Relaxed structures: NbV2Ga2

One point defect at a time was put into NbV2Ga2: V vacancy; Ga vacancy; Nb vacancy. The perfect cell has 30 atoms. Its lattice was held, and the atoms relaxed.

NbV2Ga2 (C2/m), relaxed in PBEsol:
{"group": "C2/m", "cell": {"a": 9.009, "b": 3.344, "c": 6.55, "beta": 132.24}, "sites": [["Ga", "4i", 0.1843, 0, 0.7721], ["Nb", "2a", 0, 0, 0], ["V", "4i", 0.1021, 0.5, 0.3847]]}

NbV2Ga2 (C2/m), relaxed in r2SCAN+D3(BJ):
{"group": "C2/m", "cell": {"a": 8.956, "b": 3.39, "c": 6.534, "beta": 132.58}, "sites": [["Ga", "4i", 0.1849, 0, 0.7718], ["Nb", "2a", 0, 0, 0], ["V", "4i", 0.0992, 0.5, 0.384]]}

A neutral V vacancy in NbV2Ga2 (C2/m), 30-atom cell, relaxed in r2SCAN:
29
Lattice="0.0724 -5.103 4.8523 -0.0724 -5.103 -4.8523 9.0105 0 -0.0202" pbc="T T T"
Ga 6.253 -5.103 -3.778
V 8.131 -6.789 -3.005
V 3.65 -5.103 -3.042
V 8.131 -3.416 -3.005
V 5.296 -6.742 -1.892
V 0.787 -5.103 -1.878
V 5.296 -3.464 -1.892
Ga 7.144 -8.464 -1.114
Ga 2.683 -6.746 -1.099
Ga 7.207 -5.103 -1.12
Ga 2.683 -3.46 -1.099
Ga 7.144 -1.742 -1.114
Nb 4.487 -8.512 -0.076
Nb 4.487 -1.694 -0.076
Nb 0.024 -6.792 0.025
Nb 4.564 -5.103 0.038
Nb 0.024 -3.414 0.025
Ga 1.824 -8.538 1.098
Ga 6.327 -6.836 1.12
Ga 1.881 -5.103 1.132
Ga 6.327 -3.37 1.12
Ga 1.824 -1.668 1.098
V 8.228 -5.103 1.846
V 3.727 -6.881 1.885
V 3.727 -3.325 1.885
V 0.875 -6.83 2.985
V 0.875 -3.376 2.985
Ga 2.717 -5.103 3.744
Nb 9.041 -5.103 4.794

A neutral V vacancy in NbV2Ga2 (C2/m), 30-atom cell, relaxed in PBEsol:
29
Lattice="0.0922 -5.0154 4.849 -0.0922 -5.0154 -4.849 9.0093 0 0.0166" pbc="T T T"
Ga 6.248 -5.015 -3.747
V 8.135 -6.677 -2.968
V 3.649 -5.015 -3.02
V 8.135 -3.354 -2.968
V 5.269 -6.629 -1.868
V 0.766 -5.015 -1.877
V 5.269 -3.402 -1.868
Ga 7.128 -8.337 -1.09
Ga 2.67 -6.639 -1.081
Ga 7.191 -5.015 -1.079
Ga 2.67 -3.391 -1.081
Ga 7.128 -1.694 -1.09
Nb 4.494 -8.374 -0.056
Nb 4.494 -1.657 -0.056
Nb 0.02 -6.682 0.015
Nb 0.02 -3.348 0.015
Nb 4.553 -5.015 0.054
Ga 1.838 -8.384 1.097
Ga 1.884 -5.015 1.127
Ga 1.838 -1.646 1.097
Ga 6.331 -6.708 1.155
Ga 6.331 -3.323 1.155
V 3.741 -6.749 1.905
V 8.275 -5.015 1.867
V 3.741 -3.281 1.905
V 0.874 -6.708 2.979
V 0.874 -3.322 2.979
Ga 2.724 -5.015 3.762
Nb 9.063 -5.015 4.833

A neutral V vacancy in NbV2Ga2 (C2/m), 30-atom cell, relaxed in r2SCAN+D3(BJ):
29
Lattice="0.0701 -5.0857 4.8112 -0.0701 -5.0857 -4.8112 8.9558 0 -0.0236" pbc="T T T"
Ga 6.218 -5.086 -3.755
V 8.078 -6.764 -2.982
V 3.625 -5.086 -3.018
V 8.078 -3.407 -2.982
V 5.267 -6.717 -1.879
V 0.788 -5.086 -1.862
V 5.267 -3.455 -1.879
Ga 7.101 -8.437 -1.107
Ga 2.668 -6.722 -1.084
Ga 7.164 -5.086 -1.107
Ga 2.668 -3.45 -1.084
Ga 7.101 -1.734 -1.107
Nb 4.461 -8.489 -0.087
Nb 4.461 -1.682 -0.087
Nb 0.023 -6.769 0.027
Nb 4.539 -5.086 0.042
Nb 0.023 -3.402 0.027
Ga 1.815 -8.509 1.083
Ga 6.287 -6.816 1.106
Ga 1.868 -5.086 1.118
Ga 6.287 -3.355 1.106
Ga 1.815 -1.663 1.083
V 8.164 -5.086 1.828
V 3.699 -6.855 1.87
V 3.699 -3.316 1.87
V 0.876 -6.808 2.96
V 0.876 -3.363 2.96
Ga 2.696 -5.086 3.712
Nb 8.985 -5.086 4.75

A neutral Ga vacancy in NbV2Ga2 (C2/m), 30-atom cell, relaxed in r2SCAN:
29
Lattice="0.0724 -5.103 4.8523 -0.0724 -5.103 -4.8523 9.0105 0 -0.0202" pbc="T T T"
Ga 6.268 -5.106 -3.739
V 8.129 -6.804 -2.978
V 3.648 -5.094 -2.977
V 8.159 -3.421 -3.028
V 5.326 -6.804 -1.86
V 0.803 -5.092 -1.88
V 5.31 -3.416 -1.85
Ga 7.173 -8.518 -1.135
Ga 2.681 -6.804 -1.112
Ga 7.173 -5.09 -1.135
Ga 2.683 -3.397 -1.077
Nb 8.912 -3.33 -0.098
Nb 4.516 -8.502 0.013
Nb 9.002 -6.804 -0.033
Nb 4.516 -5.106 0.013
Nb 4.551 -1.701 0.033
Ga 1.817 -8.558 1.049
Ga 1.817 -5.05 1.049
Ga 6.34 -3.399 1.113
Ga 1.807 -1.701 1.083
Ga 6.352 -6.804 1.179
V 8.231 -5.084 1.824
V 3.698 -6.804 1.89
V 3.72 -3.411 1.876
V 0.938 -6.804 2.917
V 5.382 -5.089 3.002
V 0.876 -3.413 2.972
Ga 2.755 -5.108 3.775
Nb 8.984 -5.175 4.755

A neutral Ga vacancy in NbV2Ga2 (C2/m), 30-atom cell, relaxed in PBEsol:
29
Lattice="0.0922 -5.0154 4.849 -0.0922 -5.0154 -4.849 9.0093 0 0.0166" pbc="T T T"
Ga 6.26 -5.014 -3.723
V 3.651 -5.006 -2.962
V 8.161 -3.35 -2.978
V 8.132 -6.687 -2.937
V 0.776 -5.002 -1.875
V 5.301 -6.687 -1.847
V 5.296 -3.344 -1.826
Ga 7.159 -8.364 -1.093
Ga 2.667 -6.687 -1.097
Ga 7.159 -5.011 -1.093
Ga 2.672 -3.341 -1.066
Nb 8.913 -3.279 -0.051
Nb 4.512 -8.355 0.028
Nb 9.006 -6.687 0.007
Nb 4.512 -5.019 0.028
Nb 4.544 -1.672 0.05
Ga 1.826 -8.415 1.051
Ga 1.826 -4.96 1.051
Ga 6.352 -3.345 1.126
Ga 1.817 -1.672 1.09
Ga 6.358 -6.687 1.18
V 3.711 -6.687 1.898
V 8.254 -5.009 1.871
V 3.743 -3.353 1.887
V 0.939 -6.687 2.917
V 5.388 -5.015 3.023
V 0.869 -3.357 2.974
Ga 2.765 -5.018 3.783
Nb 9.005 -5.08 4.798

A neutral Ga vacancy in NbV2Ga2 (C2/m), 30-atom cell, relaxed in r2SCAN+D3(BJ):
29
Lattice="0.0701 -5.0857 4.8112 -0.0701 -5.0857 -4.8112 8.9558 0 -0.0236" pbc="T T T"
Ga 6.231 -5.09 -3.714
V 8.076 -6.781 -2.957
V 3.622 -5.079 -2.953
V 8.1 -3.41 -3.005
V 0.804 -5.077 -1.866
V 5.296 -6.781 -1.846
V 5.292 -3.402 -1.832
Ga 7.13 -8.484 -1.123
Ga 2.665 -6.781 -1.099
Ga 7.13 -5.078 -1.123
Ga 2.668 -3.386 -1.065
Nb 8.854 -3.316 -0.106
Nb 4.491 -8.474 0.014
Nb 8.948 -6.781 -0.035
Nb 4.491 -5.088 0.014
Nb 4.527 -1.695 0.029
Ga 1.804 -8.533 1.035
Ga 1.804 -5.029 1.034
Ga 6.301 -3.386 1.097
Ga 1.797 -1.695 1.065
Ga 6.313 -6.781 1.165
V 8.17 -5.066 1.807
V 3.668 -6.781 1.873
V 3.692 -3.398 1.858
V 0.938 -6.781 2.891
V 0.874 -3.399 2.945
V 5.362 -5.074 2.979
Ga 2.738 -5.09 3.746
Nb 8.924 -5.16 4.705

A neutral Nb vacancy in NbV2Ga2 (C2/m), 30-atom cell, relaxed in r2SCAN:
{"group": "C2/m", "cell": {"a": 9.706, "b": 10.206, "c": 9.011, "beta": 90.73}, "sites": [["Ga", "4i", 0.115, 0.5, 0.7995], ["Ga", "4i", 0.1197, 0, 0.2988], ["Ga", "8j", 0.1039, 0.1483, 0.8109], ["Ga", "8j", 0.1139, 0.3313, 0.2995], ["Nb", "2d", 0, 0.5, 0.5], ["Nb", "4g", 0, 0.3333, 0], ["Nb", "4h", 0, 0.163, 0.5], ["V", "4i", 0.1887, 0.5, 0.0941], ["V", "4i", 0.1958, 0, 0.5911], ["V", "8j", 0.1904, 0.3299, 0.5942], ["V", "8j", 0.1939, 0.1667, 0.0912]]}

A neutral Nb vacancy in NbV2Ga2 (C2/m), 30-atom cell, relaxed in PBEsol:
{"group": "C2/m", "cell": {"a": 9.7, "b": 10.031, "c": 9.009, "beta": 91.2}, "sites": [["Ga", "4i", 0.1146, 0.5, 0.7984], ["Ga", "4i", 0.1206, 0, 0.2984], ["Ga", "8j", 0.1031, 0.1489, 0.8101], ["Ga", "8j", 0.1126, 0.3313, 0.2985], ["Nb", "2d", 0, 0.5, 0.5], ["Nb", "4g", 0, 0.334, 0], ["Nb", "4h", 0, 0.1628, 0.5], ["V", "4i", 0.1894, 0.5, 0.0917], ["V", "4i", 0.1961, 0, 0.5903], ["V", "8j", 0.1905, 0.3296, 0.5918], ["V", "8j", 0.1945, 0.1673, 0.0892]]}

A neutral Nb vacancy in NbV2Ga2 (C2/m), 30-atom cell, relaxed in r2SCAN+D3(BJ):
{"group": "C2/m", "cell": {"a": 9.623, "b": 10.171, "c": 8.956, "beta": 90.68}, "sites": [["Ga", "4i", 0.1143, 0.5, 0.7995], ["Ga", "4i", 0.119, 0, 0.2985], ["Ga", "8j", 0.1033, 0.1477, 0.8112], ["Ga", "8j", 0.1135, 0.3313, 0.2994], ["Nb", "2d", 0, 0.5, 0.5], ["Nb", "4g", 0, 0.333, 0], ["Nb", "4h", 0, 0.163, 0.5], ["V", "4i", 0.1885, 0.5, 0.0944], ["V", "4i", 0.1959, 0, 0.5912], ["V", "8j", 0.1903, 0.3298, 0.5953], ["V", "8j", 0.1938, 0.1664, 0.0918]]}
